Relaxed structures: Cd3HgSe2Te2

One point defect at a time was put into Cd3HgSe2Te2: Se vacancy (next to 2 Cd and 2 Hg); Se-on-Hg antisite; O interstitial. The perfect cell has 32 atoms. Its lattice was held, and the atoms relaxed.

Cd3HgSe2Te2 (Amm2), relaxed in r2SCAN+rVV10:
{"group": "Amm2", "cell": {"a": 4.479, "b": 8.951, "c": 12.571}, "sites": [["Cd", "2a", 0, 0, 0.5118], ["Cd", "4e", 0.5, 0.2487, 0.2409], ["Hg", "2a", 0, 0, 0.0049], ["Se", "2b", 0.5, 0, 0.125], ["Se", "2b", 0.5, 0, 0.6268], ["Te", "4d", 0, 0.2468, 0.3748]]}

A neutral Se vacancy (next to 2 Cd and 2 Hg) in Cd3HgSe2Te2 (Amm2), 32-atom cell, relaxed in r2SCAN:
31
Lattice="9.0069 0 0 -4.5034 -9.0031 0 0 0 -12.6581" pbc="T T T"
Hg 7.583 -0.052 -11.275
Se -2.186 -4.531 -11.215
Se 2.317 -4.457 -11.218
Se -2.487 -9.001 -11.149
Cd -2.117 -6.787 -9.777
Cd 2.388 -2.204 -9.765
Cd 2.404 -6.375 -9.455
Cd 6.919 -2.556 -9.501
Te 0.079 -6.806 -7.99
Te 4.597 -2.202 -7.996
Te 4.688 -6.747 -7.943
Te 0.183 -2.269 -7.938
Hg 4.547 -4.447 -6.251
Hg 0.03 -4.565 -6.24
Cd 0.061 -0.007 -6.23
Cd 4.573 -0.007 -6.181
Se 2.309 -0.002 -4.764
Se 6.838 -0.001 -4.778
Se -2.207 -4.496 -4.736
Se 2.302 -4.518 -4.749
Cd 2.479 -6.765 -3.258
Cd 2.182 -2.273 -3.255
Cd 6.983 -2.237 -3.259
Cd -2.328 -6.744 -3.241
Te 0.073 -6.716 -1.695
Te 4.578 -2.296 -1.699
Te 4.554 -7.039 -1.434
Te 0.062 -1.975 -1.448
Hg 3.811 -0.007 -0.326
Cd 4.554 -4.614 -0.09
Cd 0.044 -4.394 -0.093

A neutral Se vacancy (next to 2 Cd and 2 Hg) in Cd3HgSe2Te2 (Amm2), 32-atom cell, relaxed in r2SCAN+rVV10:
31
Lattice="8.9578 0 0 -4.4789 -8.9513 0 0 0 -12.5715" pbc="T T T"
Hg 7.591 -0.022 -11.289
Se -2.18 -4.488 -11.131
Se 2.298 -4.452 -11.133
Se 1.976 0.001 -11.066
Cd -2.104 -6.738 -9.702
Cd 2.374 -2.205 -9.691
Cd 2.41 -6.454 -9.464
Cd 6.897 -2.443 -9.501
Te 0.098 -6.782 -7.95
Te 4.589 -2.174 -7.956
Te 4.662 -6.705 -7.884
Te 0.177 -2.258 -7.881
Hg 0.016 -4.556 -6.209
Hg 4.507 -4.402 -6.218
Cd 0.061 -0.007 -6.188
Cd 4.537 -0.006 -6.129
Se -2.205 -4.479 -4.697
Se 2.279 -4.483 -4.71
Se 2.289 -0.002 -4.714
Se 6.799 -0.001 -4.74
Cd -2.323 -6.71 -3.196
Cd 2.477 -6.723 -3.234
Cd 2.165 -2.256 -3.209
Cd 6.959 -2.229 -3.235
Te 0.08 -6.678 -1.677
Te 4.562 -2.283 -1.681
Te 4.518 -7.023 -1.383
Te 0.053 -1.94 -1.397
Hg 3.787 -0.008 -0.305
Cd 4.524 -4.586 -0.076
Cd 0.04 -4.372 -0.079

A neutral Se-on-Hg antisite in Cd3HgSe2Te2 (Amm2), 32-atom cell, relaxed in r2SCAN:
32
Lattice="9.0069 0 0 -4.5034 -9.0031 0 0 0 -12.6581" pbc="T T T"
Cd 0.037 -4.472 -12.47
Cd 4.54 -4.521 -12.47
Hg -0.232 -8.998 -12.357
Se -2.455 -8.998 -11.062
Se 2.073 -8.998 -10.962
Se -2.209 -4.531 -11.021
Se 2.295 -4.462 -11.021
Cd -2.151 -6.855 -9.598
Cd 2.315 -6.71 -9.562
Cd 6.819 -2.283 -9.562
Cd 2.352 -2.138 -9.598
Te 4.571 -6.78 -7.897
Te 0.06 -6.745 -7.87
Te 0.067 -2.213 -7.897
Te 4.563 -2.248 -7.87
Cd 0.051 -8.998 -6.196
Cd 4.499 -8.998 -6.166
Hg -0.11 -4.458 -6.248
Hg 4.394 -4.535 -6.248
Se -2.208 -8.998 -4.739
Se 2.269 -8.998 -4.693
Se 6.685 -4.549 -4.716
Se 2.181 -4.444 -4.716
Cd -2.084 -6.78 -3.264
Cd 2.236 -6.699 -3.302
Cd 6.739 -2.294 -3.302
Cd 2.42 -2.213 -3.264
Te 4.535 -6.727 -1.665
Te 0.031 -2.266 -1.665
Te 0.073 -6.749 -1.491
Te 4.576 -2.244 -1.491
Se 3.678 -8.998 -0.457

A neutral Se-on-Hg antisite in Cd3HgSe2Te2 (Amm2), 32-atom cell, relaxed in PBEsol:
32
Lattice="8.9227 0 0 -4.4614 -8.9093 0 0 0 -12.5599" pbc="T T T"
Cd 4.495 -4.468 -12.378
Cd 0.034 -4.431 -12.378
Hg -0.235 -8.904 -12.255
Se -2.472 -8.904 -11.01
Se 2.051 -8.904 -10.88
Se -2.191 -4.49 -10.935
Se 2.271 -4.409 -10.935
Cd -2.14 -6.797 -9.531
Cd 2.294 -6.631 -9.482
Cd 6.755 -2.268 -9.482
Cd 2.321 -2.103 -9.531
Te 0.051 -6.682 -7.82
Te 4.53 -6.707 -7.837
Te 0.068 -2.192 -7.837
Te 4.513 -2.218 -7.82
Hg 4.379 -4.478 -6.194
Hg -0.083 -4.422 -6.194
Cd 0.05 -8.904 -6.146
Cd 4.453 -8.904 -6.123
Se -2.192 -8.904 -4.703
Se 2.248 -8.904 -4.653
Se 6.634 -4.504 -4.685
Se 2.172 -4.395 -4.685
Cd 2.222 -6.626 -3.272
Cd 6.683 -2.274 -3.272
Cd -2.066 -6.711 -3.228
Cd 2.395 -2.188 -3.228
Te 4.495 -6.644 -1.649
Te 0.033 -2.255 -1.649
Te 0.08 -6.69 -1.477
Te 4.541 -2.21 -1.477
Se 3.635 -8.904 -0.43

A neutral Se-on-Hg antisite in Cd3HgSe2Te2 (Amm2), 32-atom cell, relaxed in r2SCAN+rVV10:
32
Lattice="8.9578 0 0 -4.4789 -8.9513 0 0 0 -12.5715" pbc="T T T"
Cd 4.523 -4.506 -12.383
Cd 0.044 -4.435 -12.383
Hg -0.272 -8.946 -12.273
Se -2.502 -8.946 -11.007
Se 2.028 -8.946 -10.881
Se -2.187 -4.51 -10.943
Se 2.291 -4.432 -10.943
Cd -2.117 -6.827 -9.541
Cd 2.325 -6.672 -9.5
Cd 6.804 -2.269 -9.5
Cd 2.361 -2.114 -9.541
Te 0.075 -6.704 -7.817
Te 4.566 -6.741 -7.842
Te 0.087 -2.2 -7.842
Te 4.554 -2.237 -7.817
Cd 0.06 -8.946 -6.153
Hg 4.295 -4.512 -6.209
Hg -0.183 -4.43 -6.209
Cd 4.477 -8.946 -6.119
Se -2.187 -8.946 -4.709
Se 2.264 -8.946 -4.652
Se 6.598 -4.53 -4.682
Se 2.119 -4.412 -4.682
Cd 2.245 -6.654 -3.28
Cd 6.724 -2.288 -3.28
Cd -2.043 -6.742 -3.241
Cd 2.436 -2.199 -3.241
Te 4.533 -6.697 -1.651
Te 0.054 -2.245 -1.651
Te 0.095 -6.711 -1.47
Te 4.574 -2.23 -1.47
Se 3.626 -8.946 -0.454

A neutral Se-on-Hg antisite in Cd3HgSe2Te2 (Amm2), 32-atom cell, relaxed in HSE06:
32
Lattice="9.008 0 0 -4.504 -8.9989 0 0 0 -12.6796" pbc="T T T"
Cd 0.027 -4.466 -12.496
Cd 4.531 -4.523 -12.496
Hg -0.186 -8.994 -12.376
Se -2.399 -8.994 -11.072
Se 2.099 -8.994 -10.982
Se -2.219 -4.524 -11.044
Se 2.285 -4.465 -11.044
Cd -2.167 -6.845 -9.606
Cd 2.295 -6.71 -9.571
Cd 6.799 -2.279 -9.571
Cd 2.337 -2.144 -9.606
Te 4.557 -6.771 -7.908
Te 0.046 -6.734 -7.876
Te 4.55 -2.255 -7.876
Te 0.053 -2.218 -7.908
Hg -0.067 -4.456 -6.253
Hg 4.437 -4.533 -6.253
Cd 0.043 -8.994 -6.216
Cd 4.495 -8.994 -6.186
Se -2.216 -8.994 -4.75
Se 2.261 -8.994 -4.708
Se 6.714 -4.542 -4.729
Se 2.21 -4.447 -4.729
Cd -2.096 -6.777 -3.272
Cd 2.218 -6.7 -3.307
Cd 6.722 -2.289 -3.307
Cd 2.408 -2.212 -3.272
Te 4.521 -6.742 -1.673
Te 0.017 -2.247 -1.673
Te 0.059 -6.745 -1.495
Te 4.563 -2.244 -1.495
Se 3.717 -8.994 -0.454

A neutral O interstitial in Cd3HgSe2Te2 (Amm2), 32-atom cell, relaxed in r2SCAN:
33
Lattice="9.0069 0 0 -4.5034 -9.0031 0 0 0 -12.6581" pbc="T T T"
Hg 4.64 -0.015 -12.632
Cd 0.062 -4.498 -12.51
Cd 4.519 -4.464 -12.537
Se 2.319 -0.081 -11.189
Se -2.221 -4.44 -11.105
Se 2.295 -4.448 -11.063
Se 6.837 -0.061 -11.09
Cd -2.272 -6.795 -9.923
Cd 2.095 -6.772 -9.749
Cd 6.812 -2.256 -9.566
Cd 2.332 -2.203 -9.597
O -0.027 -6.834 -9.244
Te 4.409 -6.777 -8.092
Te 0.093 -2.2 -7.906
Te 4.574 -2.194 -7.88
Te -0.601 -6.666 -7.366
Hg 4.84 -4.589 -6.377
Hg 0.598 -4.433 -6.306
Cd -4.399 -8.916 -6.241
Cd 4.656 -0.041 -6.07
Se -2.046 -4.54 -4.79
Se -2.21 -8.986 -4.7
Se 2.6 -4.483 -4.668
Se 6.907 -0.007 -4.692
Cd -2.222 -6.71 -3.262
Cd 2.318 -6.745 -3.255
Cd 6.812 -2.331 -3.337
Cd 2.306 -2.22 -3.261
Te 0.056 -6.722 -1.585
Te 0.04 -2.323 -1.627
Te 4.584 -2.27 -1.626
Te 4.56 -6.727 -1.547
Hg 0.033 -0.058 -0.001

A neutral O interstitial in Cd3HgSe2Te2 (Amm2), 32-atom cell, relaxed in PBEsol:
33
Lattice="8.9227 0 0 -4.4614 -8.9093 0 0 0 -12.5599" pbc="T T T"
Hg 0.028 -0.054 -12.548
Hg 4.593 -0.018 -12.534
Cd 0.073 -4.453 -12.423
Cd 4.48 -4.42 -12.449
Se 2.299 -0.083 -11.109
Se -2.193 -4.385 -11.035
Se 2.281 -4.406 -10.979
Se 6.769 -0.052 -11.003
Cd -2.266 -6.716 -9.856
Cd 2.073 -6.696 -9.646
Cd 2.316 -2.184 -9.52
Cd 6.76 -2.231 -9.494
O -0.043 -6.754 -9.163
Te 4.383 -6.705 -8.034
Te 0.098 -2.187 -7.846
Te 4.54 -2.167 -7.826
Te -0.645 -6.614 -7.283
Hg 4.748 -4.529 -6.322
Cd -4.338 -8.828 -6.207
Hg 0.508 -4.385 -6.201
Cd 4.638 -0.04 -6.025
Se -2.039 -4.493 -4.762
Se -2.173 -8.892 -4.672
Se 6.867 -0.009 -4.659
Se 2.563 -4.436 -4.641
Cd 6.762 -2.304 -3.307
Cd 2.308 -6.677 -3.231
Cd -2.189 -6.646 -3.237
Cd 2.293 -2.196 -3.236
Te 0.066 -6.654 -1.58
Te 0.049 -2.295 -1.616
Te 4.549 -2.248 -1.621
Te 4.528 -6.66 -1.542

A neutral O interstitial in Cd3HgSe2Te2 (Amm2), 32-atom cell, relaxed in r2SCAN+rVV10:
33
Lattice="8.9578 0 0 -4.4789 -8.9513 0 0 0 -12.5715" pbc="T T T"
Hg 4.658 -0.022 -12.554
Cd 0.05 -4.477 -12.401
Cd 4.479 -4.431 -12.43
Se 2.321 -0.103 -11.147
Se 2.268 -4.423 -10.961
Se 6.735 -4.418 -11.011
Se 6.822 -0.073 -11.006
Cd -2.292 -6.787 -9.88
Cd 2.056 -6.747 -9.677
Cd 6.761 -2.25 -9.48
Cd 2.304 -2.175 -9.523
O -0.062 -6.839 -9.194
Te 4.375 -6.731 -8.044
Te 0.083 -2.178 -7.834
Te 4.533 -2.147 -7.809
Te -0.62 -6.573 -7.32
Hg 4.873 -4.548 -6.36
Hg 0.717 -4.412 -6.3
Cd -4.381 -8.845 -6.189
Cd 0.128 -8.937 -6.018
Se -1.977 -4.531 -4.783
Se -2.213 -8.93 -4.651
Se 6.856 0 -4.658
Se 2.657 -4.46 -4.625
Cd 6.762 -2.332 -3.346
Cd -2.231 -6.66 -3.232
Cd 2.293 -6.703 -3.225
Cd 2.281 -2.211 -3.236
Te 0.044 -6.681 -1.567
Te 0.02 -2.335 -1.627
Te 4.56 -2.268 -1.623
Te 4.522 -6.684 -1.52
Hg 0.042 -0.079 -0.021

A neutral O interstitial in Cd3HgSe2Te2 (Amm2), 32-atom cell, relaxed in HSE06:
33
Lattice="9.008 0 0 -4.504 -8.9989 0 0 0 -12.6796" pbc="T T T"
Hg 0.035 -0.041 -12.668
Hg 4.617 -0.015 -12.652
Cd 0.076 -4.491 -12.554
Cd 4.536 -4.468 -12.576
Se 2.317 -0.068 -11.195
Se -2.205 -4.437 -11.14
Se 2.31 -4.448 -11.102
Se 6.83 -0.052 -11.126
Cd -2.238 -6.773 -9.922
Cd 2.123 -6.76 -9.76
Cd 2.342 -2.215 -9.619
Cd 6.83 -2.249 -9.598
O 0.011 -6.794 -9.224
Te 4.434 -6.771 -8.101
Te 0.1 -2.213 -7.926
Te 4.589 -2.216 -7.91
Te -0.589 -6.71 -7.364
Hg 4.765 -4.585 -6.372
Cd -4.387 -8.924 -6.268
Hg 0.44 -4.414 -6.254
Cd 4.674 -0.085 -6.084
Se -2.107 -4.521 -4.783
Se -2.196 -8.987 -4.72
Se 2.529 -4.481 -4.703
Se 6.922 -0.01 -4.707
Cd -2.203 -6.717 -3.269
Cd 2.328 -6.741 -3.268
Cd 6.825 -2.312 -3.317
Cd 2.317 -2.224 -3.27
Te 0.069 -6.726 -1.592
Te 4.571 -6.73 -1.564
Te 0.057 -2.3 -1.623
Te 4.585 -2.262 -1.625
